Computed properties of Al4SbTe3 (I4/mmm)

Al4SbTe3 was modelled from In4SbTe3 (I4/mmm) by replacing In by Al.

We optimised the atoms and lattice with plane-wave r2SCAN in VASP, keeping the symmetry. For comparison we relaxed it with PBEsol (VASP) and the machine-learned potential PET-MAD-S 1.6.

Computing times, on virtual CPUs of a shared AMD EPYC server
Method | k-points | One run
r2SCAN (VASP) | 8×8×8 | not given
r2SCAN (GPAW) | 8×8×8 | 5.9 min on 8 CPUs
PBEsol (VASP) | 8×8×8 | not given
v2-sregTM (VASP) | 8×8×8 | not given
PET-MAD-S 1.6 | n/a | under 1 s on 1 CPU
One run is the wall time to compute the 8-atom cell from scratch, at fixed geometry with those k-points, plus any analysis of its bands, orbitals and charges, which differs between methods.

The density of states is a broadened average over interpolated bands, and can be 20% or more from the value at the Fermi level itself.

The crystal is tetragonal (I4/mmm). Its primitive cell in POSCAR format:
Al4SbTe3
1.0
-2.9053 2.9053 5.8016
2.9053 -2.9053 5.8016
2.9053 2.9053 -5.8016
Al Sb Te
4 1 3
Direct
0.5 0 0.5
0 0.5 0.5
0.245 0.245 0
0.755 0.755 0
0 0 0
0.5 0.5 0
0.75 0.25 0.5
0.25 0.75 0.5

At 0 K, PET-MAD-S 1.6 finds no imaginary vibration in a supercell of 64 atoms.

Method | Formation energy (eV/atom) | Volume per atom (Å³) | Bulk modulus (GPa) | Density of states within 0.4 eV of E_F (states/eV per atom)
r2SCAN | −0.180 | 24.48 | n/a | 0.32
PBEsol | −0.186 | 23.91 | n/a | 0.33
PET-MAD-S 1.6 | −0.245 | 24.14 | 65 | n/a

It has no band gap in r2SCAN, and the states at the Fermi level are mainly Al s and Te p.